Relaxed structures: K2NaIrF6

In K2NaIrF6, every K atom was replaced by Cs or Tl. Each began in the structure of K2NaIrF6, and the atoms and the lattice relaxed within its symmetry.

K2NaIrF6 (Fm-3m), relaxed in HSE06 (VASP):
{"group": "Fm-3m", "cell": {"a": 8.466}, "sites": [["F", "24e", 0, 0, 0.2626], ["Ir", "4b", 0, 0, 0.5], ["K", "8c", 0.25, 0.25, 0.25], ["Na", "4a", 0, 0, 0]]}

K2NaIrF6 (Fm-3m), relaxed in PBEsol (VASP):
{"group": "Fm-3m", "cell": {"a": 8.403}, "sites": [["F", "24e", 0, 0, 0.2611], ["Ir", "4b", 0, 0, 0.5], ["K", "8c", 0.25, 0.25, 0.25], ["Na", "4a", 0, 0, 0]]}

K2NaIrF6 (Fm-3m), relaxed in r2SCAN (VASP):
{"group": "Fm-3m", "cell": {"a": 8.379}, "sites": [["F", "24e", 0, 0, 0.2595], ["Ir", "4b", 0, 0, 0.5], ["K", "8c", 0.25, 0.25, 0.25], ["Na", "4a", 0, 0, 0]]}

K2NaIrF6 (Fm-3m), relaxed in LDA (SIESTA):
{"group": "Fm-3m", "cell": {"a": 8.16}, "sites": [["F", "24e", 0, 0, 0.2576], ["Ir", "4b", 0, 0, 0.5], ["K", "8c", 0.25, 0.25, 0.25], ["Na", "4a", 0, 0, 0]]}

Cs2NaIrF6 (Fm-3m), relaxed in HSE06 (VASP):
{"group": "Fm-3m", "cell": {"a": 8.834}, "sites": [["Cs", "8c", 0.25, 0.25, 0.25], ["F", "24e", 0, 0, 0.2703], ["Ir", "4b", 0, 0, 0.5], ["Na", "4a", 0, 0, 0]]}

Cs2NaIrF6 (Fm-3m), relaxed in PBEsol (VASP):
{"group": "Fm-3m", "cell": {"a": 8.718}, "sites": [["Cs", "8c", 0.25, 0.25, 0.25], ["F", "24e", 0, 0, 0.2676], ["Ir", "4b", 0, 0, 0.5], ["Na", "4a", 0, 0, 0]]}

Cs2NaIrF6 (Fm-3m), relaxed in r2SCAN (VASP):
{"group": "Fm-3m", "cell": {"a": 8.746}, "sites": [["Cs", "8c", 0.25, 0.25, 0.25], ["F", "24e", 0, 0, 0.2669], ["Ir", "4b", 0, 0, 0.5], ["Na", "4a", 0, 0, 0]]}

Cs2NaIrF6 (Fm-3m), relaxed in LDA (SIESTA):
{"group": "Fm-3m", "cell": {"a": 8.45}, "sites": [["Cs", "8c", 0.25, 0.25, 0.25], ["F", "24e", 0, 0, 0.2634], ["Ir", "4b", 0, 0, 0.5], ["Na", "4a", 0, 0, 0]]}

Tl2NaIrF6 (Fm-3m), relaxed in PBEsol (VASP):
{"group": "Fm-3m", "cell": {"a": 8.503}, "sites": [["F", "24e", 0, 0, 0.2632], ["Ir", "4b", 0, 0, 0.5], ["Na", "4a", 0, 0, 0], ["Tl", "8c", 0.25, 0.25, 0.25]]}

Tl2NaIrF6 (Fm-3m), relaxed in r2SCAN (VASP):
{"group": "Fm-3m", "cell": {"a": 8.51}, "sites": [["F", "24e", 0, 0, 0.2621], ["Ir", "4b", 0, 0, 0.5], ["Na", "4a", 0, 0, 0], ["Tl", "8c", 0.25, 0.25, 0.25]]}

Tl2NaIrF6 (Fm-3m), relaxed in LDA (SIESTA):
{"group": "Fm-3m", "cell": {"a": 8.279}, "sites": [["F", "24e", 0, 0, 0.26], ["Ir", "4b", 0, 0, 0.5], ["Na", "4a", 0, 0, 0], ["Tl", "8c", 0.25, 0.25, 0.25]]}

Tl2NaIrF6 (Fm-3m), held on the lattice of K2NaIrF6, relaxed in HSE06 (VASP):
{"group": "Fm-3m", "cell": {"a": 8.468}, "sites": [["F", "24e", 0, 0, 0.2628], ["Ir", "4b", 0, 0, 0.5], ["Na", "4a", 0, 0, 0], ["Tl", "8c", 0.25, 0.25, 0.25]]}

Tl2NaIrF6 (Fm-3m), held on the lattice of K2NaIrF6, relaxed in PBEsol (VASP):
{"group": "Fm-3m", "cell": {"a": 8.403}, "sites": [["F", "24e", 0, 0, 0.2612], ["Ir", "4b", 0, 0, 0.5], ["Na", "4a", 0, 0, 0], ["Tl", "8c", 0.25, 0.25, 0.25]]}

Tl2NaIrF6 (Fm-3m), held on the lattice of K2NaIrF6, relaxed in r2SCAN (VASP):
{"group": "Fm-3m", "cell": {"a": 8.379}, "sites": [["F", "24e", 0, 0, 0.2596], ["Ir", "4b", 0, 0, 0.5], ["Na", "4a", 0, 0, 0], ["Tl", "8c", 0.25, 0.25, 0.25]]}

Tl2NaIrF6 (Fm-3m), held on the lattice of K2NaIrF6, relaxed in LDA (SIESTA):
{"group": "Fm-3m", "cell": {"a": 8.161}, "sites": [["F", "24e", 0, 0, 0.2577], ["Ir", "4b", 0, 0, 0.5], ["Na", "4a", 0, 0, 0], ["Tl", "8c", 0.25, 0.25, 0.25]]}
